Relaxed structures: NbNi2Te2Se

One point defect at a time was put into NbNi2Te2Se: Ni-on-Se antisite; Se-on-Nb antisite. The perfect cell has 36 atoms. Its lattice was held, and the atoms relaxed.

NbNi2Te2Se (P-1), relaxed in r2SCAN+rVV10:
{"group": "P-1", "cell": {"a": 3.566, "b": 7.489, "c": 10.04, "alpha": 106.06, "beta": 90.0, "gamma": 90.0}, "sites": [["Nb", "2i", 0.2497, 0.78, 0.3066], ["Ni", "2i", 0.2498, 0.9525, 0.5696], ["Ni", "2i", 0.2508, 0.4035, 0.9093], ["Se", "2i", 0.2503, 0.2623, 0.5045], ["Te", "2i", 0.2495, 0.4131, 0.168], ["Te", "2i", 0.2502, 0.0503, 0.8339]]}

NbNi2Te2Se (P-1), relaxed in rVV10:
{"group": "P-1", "cell": {"a": 3.599, "b": 7.577, "c": 10.146, "alpha": 105.69, "beta": 90.0, "gamma": 90.0}, "sites": [["Nb", "2i", 0.2498, 0.7798, 0.3068], ["Ni", "2i", 0.2499, 0.9507, 0.57], ["Ni", "2i", 0.2506, 0.4025, 0.9089], ["Se", "2i", 0.2502, 0.2703, 0.5047], ["Te", "2i", 0.2497, 0.4109, 0.1706], ["Te", "2i", 0.2502, 0.048, 0.8353]]}

A neutral Ni-on-Se antisite in NbNi2Te2Se (P-1), 36-atom cell, relaxed in r2SCAN+rVV10:
36
Lattice="-7.4881 3.5662 -0.0948 7.4881 7.1324 0.0948 2.8998 -3.5662 -9.6118" pbc="T T T"
Ni -0.378 -0.903 -8.787
Ni -0.36 2.672 -8.728
Ni 7.1 2.683 -8.683
Te 2.077 2.672 -8.05
Te 2.047 -0.92 -8.011
Te -1.958 0.894 -8.011
Te 2.044 6.27 -8.013
Te 5.528 0.88 -7.906
Te 5.508 4.462 -7.937
Nb 0.419 0.889 -6.681
Nb 0.424 4.458 -6.681
Nb 7.844 4.46 -6.569
Ni 2.013 -0.901 -5.452
Ni 1.942 2.67 -5.51
Ni 2.016 6.257 -5.453
Ni -0.584 2.676 -5.205
Se -0.475 -0.827 -4.858
Se -0.471 6.176 -4.859
Se -4.073 0.895 -4.804
Se 3.417 0.89 -4.721
Se 3.405 4.46 -4.718
Ni 0.885 0.977 -4.154
Ni 0.891 4.371 -4.157
Ni 0.86 8.025 -4.119
Nb -4.962 2.69 -3.018
Nb 2.524 2.672 -2.949
Nb 2.52 6.228 -2.92
Te -2.608 2.671 -1.667
Te 0.852 0.901 -1.59
Te 0.845 4.445 -1.592
Te -2.629 6.243 -1.648
Te 0.85 8.027 -1.579
Te 4.859 6.245 -1.549
Ni -4.207 4.457 -0.905
Ni 3.269 4.451 -0.8
Ni 3.273 8.036 -0.822

A neutral Ni-on-Se antisite in NbNi2Te2Se (P-1), 36-atom cell, relaxed in rVV10:
36
Lattice="-7.5757 3.5994 -0.1214 7.5757 7.1987 0.1214 2.9009 -3.5994 -9.7228" pbc="T T T"
Ni -0.4 -0.917 -8.898
Ni -0.392 2.696 -8.823
Ni 7.166 2.715 -8.767
Te 2.09 2.697 -8.155
Te 2.074 -0.928 -8.121
Te -2.037 0.897 -8.095
Te 2.072 6.328 -8.122
Te 5.538 0.895 -7.964
Te 5.522 4.503 -7.989
Nb 0.395 0.88 -6.769
Nb 0.4 4.516 -6.768
Nb 7.919 4.501 -6.628
Ni 1.95 2.694 -5.575
Ni 2.03 -0.906 -5.515
Ni 2.035 6.312 -5.517
Ni -0.641 2.702 -5.295
Se -0.56 -0.839 -4.923
Se -4.074 0.905 -4.875
Se -0.556 6.238 -4.923
Se 3.504 0.899 -4.761
Se 3.488 4.499 -4.757
Ni 0.854 0.985 -4.197
Ni 0.863 4.413 -4.2
Ni 0.845 8.099 -4.166
Nb -5.027 2.717 -3.074
Nb 2.542 2.695 -2.976
Nb 2.541 6.286 -2.949
Te -2.615 2.696 -1.728
Te -2.643 6.298 -1.699
Te 0.831 0.908 -1.591
Te 0.827 4.489 -1.593
Te 4.936 6.304 -1.578
Te 0.831 8.102 -1.583
Ni -4.268 4.493 -0.933
Ni 3.298 4.492 -0.802
Ni 3.301 8.114 -0.828

A neutral Se-on-Nb antisite in NbNi2Te2Se (P-1), 36-atom cell, relaxed in r2SCAN+rVV10:
36
Lattice="-7.4881 3.5662 -0.0948 7.4881 7.1324 0.0948 2.8998 -3.5662 -9.6118" pbc="T T T"
Ni -0.443 2.664 -8.836
Ni -0.333 -0.888 -8.731
Ni 7.056 2.671 -8.749
Te 1.973 2.684 -8.066
Te 1.987 6.228 -8.081
Te -1.97 0.877 -8.024
Te 5.431 0.893 -8.029
Te 5.529 4.462 -7.953
Te 2.08 -0.89 -7.923
Nb 0.369 0.918 -6.657
Nb 0.259 4.462 -6.737
Nb 7.865 4.426 -6.576
Ni 1.986 2.78 -5.535
Ni 1.995 6.137 -5.547
Ni 2.008 -0.889 -5.389
Se -0.613 2.712 -4.921
Se 3.505 4.456 -4.869
Se -0.603 6.207 -4.933
Se -0.342 -0.896 -4.803
Se 3.266 0.997 -4.802
Se 3.278 7.922 -4.814
Ni 0.838 4.46 -4.163
Ni 0.891 7.865 -4.156
Ni 0.88 1.052 -4.141
Nb 2.576 2.783 -3.011
Nb 2.591 6.143 -3.023
Se -4.779 2.674 -2.376
Te -2.614 6.255 -1.677
Te 0.857 1.116 -1.597
Te 0.838 4.477 -1.605
Te 4.89 6.232 -1.595
Te 0.854 7.793 -1.616
Te -2.278 2.658 -1.387
Ni -4.187 4.375 -0.943
Ni 3.249 4.465 -0.881
Ni 3.306 8.102 -0.865

A neutral Se-on-Nb antisite in NbNi2Te2Se (P-1), 36-atom cell, relaxed in rVV10:
36
Lattice="-7.5757 3.5994 -0.1214 7.5757 7.1987 0.1214 2.9009 -3.5994 -9.7228" pbc="T T T"
Ni -0.468 2.69 -8.94
Ni -0.351 -0.89 -8.843
Ni 7.122 2.689 -8.831
Te 1.995 2.715 -8.175
Te 2.011 6.278 -8.194
Te -2.044 0.881 -8.109
Te 5.441 0.903 -8.082
Te 2.102 -0.899 -8.005
Te 5.552 4.507 -8.023
Nb 0.236 4.501 -6.811
Nb 0.35 0.94 -6.738
Nb 7.938 4.452 -6.636
Ni 2.017 2.83 -5.604
Ni 2.028 6.165 -5.62
Ni 2.014 -0.896 -5.399
Se -0.723 2.734 -4.99
Se -0.705 6.267 -5.005
Se -0.408 -0.906 -4.873
Se 3.341 1.019 -4.862
Se 3.625 4.494 -4.896
Se 3.351 7.983 -4.878
Ni 0.863 1.094 -4.187
Ni 0.801 4.5 -4.205
Ni 0.881 7.905 -4.209
Nb 2.614 6.186 -3.055
Nb 2.592 2.821 -3.038
Se -4.842 2.706 -2.462
Te -2.63 6.311 -1.729
Te 0.821 1.122 -1.598
Te 0.818 4.524 -1.597
Te 4.971 6.289 -1.626
Te 0.83 7.873 -1.626
Te -2.284 2.681 -1.44
Ni -4.257 4.434 -0.971
Ni 3.28 4.507 -0.875
Ni 3.335 8.164 -0.877
